Monoclinic Sr3NiSi2O8 from first principles

The starting structure is that of Ca3MgSi2O8 (C2/c), with Mg replaced by Ni, and Ca replaced by Sr.

VASP relaxed the atoms and the lattice in PBE+U, with PBE PAW potentials (O, Si, Ni_pv, Sr_sv), a 520 eV cutoff, Gaussian smearing of 0.05 eV, U = 6.2 eV on Ni d and 5×5×2 k-points along the computed cell's own vectors. r2SCAN was run once at that geometry, with no U, from the same starting spins. The spins are collinear and spin–orbit coupling is left out, so no moment has an orbital part. An atom's moment is the part within a sphere round it, so the atoms' moments needn't add up to the cell's. In a test, such moments on V to Ni lay typically 0.2 to 0.4 μB from measured ordered moments. In a test, a search of spin orders like the one below ended with antiparallel spins for three in four known antiferromagnets, and with parallel ones for seven in eight ferromagnets.

Computing times, on virtual CPUs of a shared Intel Xeon server
Method | k-points | Work | Runs | Total CPU time
PBE+U (VASP) | 5×5×2 | 1 cell of 28 atoms, relaxed | 3 | 2.5 h
r2SCAN (VASP) | 5×5×2 | 1 cell of 28 atoms, fixed geometry | 1 | 2 h
A total includes any relaxation, mostly from another method's geometry, and further runs for band edges, spin states, other properties or references, whose cells and meshes can differ.

The PBE+U formation energy is against the pure elements, each relaxed by the same method but with no U on Ni. It includes the fitted corrections of Wang et al. (2021) that the Materials Project uses: −0.687 eV for each O and −2.541 eV for each Ni. In a test on known compounds, such values lay typically 0.05 eV per atom from measured enthalpies, and over 0.18 in one case of ten. It doesn't show whether the crystal is stable against other compounds.

The crystal is monoclinic, C2/c (No. 15), with a = 9.530 Å, b = 5.499 Å, c = 14.025 Å, β = 90.7°. These and the sites are of the conventional cell, and the computed one has 28 atoms.

Element | Site | Position | Spin moment in PBE+U (μB) | Spin moment in r2SCAN (μB)
O | 8f | 0.4261, 0.2728, 0.1161 | 0.03 | 0.04
O | 8f | 0.1849, 0.0377, 0.0811 | 0.02 | 0.03
O | 8f | 0.0748, 0.2976, 0.4244 | 0.02 | 0.03
O | 8f | 0.1713, 0.4280, 0.2559 | 0.00 | 0.01
Si | 8f | 0.3405, 0.0153, 0.1344 | 0.01 | 0.01
Ni | 4a | 0, 0, 0 | 1.82 | 1.73
Sr | 8f | 0.3266, 0.0198, 0.4116 | 0.00 | 0.00
Sr | 4e | 0, 0.0606, 1/4 | 0.00 | 0.00

Net spin moment of the 28-atom cell: PBE+U gives 4.00 μB, r2SCAN gives 4.00 μB
Formation energy: PBE+U gives −3.099 eV/atom
Volume: PBE+U gives 13.12 Å³ per atom

In PBE+U the state given has parallel spins, and a gap at the computed k-points. Its spins started with sizes of 3 μB on Ni. The crystal was first relaxed from a start with parallel spins, and one other pattern of signs was then tried at that geometry. The first state is the one given. The other had antiparallel spins that cancel, and lay within 1 meV per atom of Ni of it, above or below. So small a difference leaves the true order open. The relaxation kept the symmetry of the atoms and their starting spins. Any distortions of under 0.02 Å were then averaged out.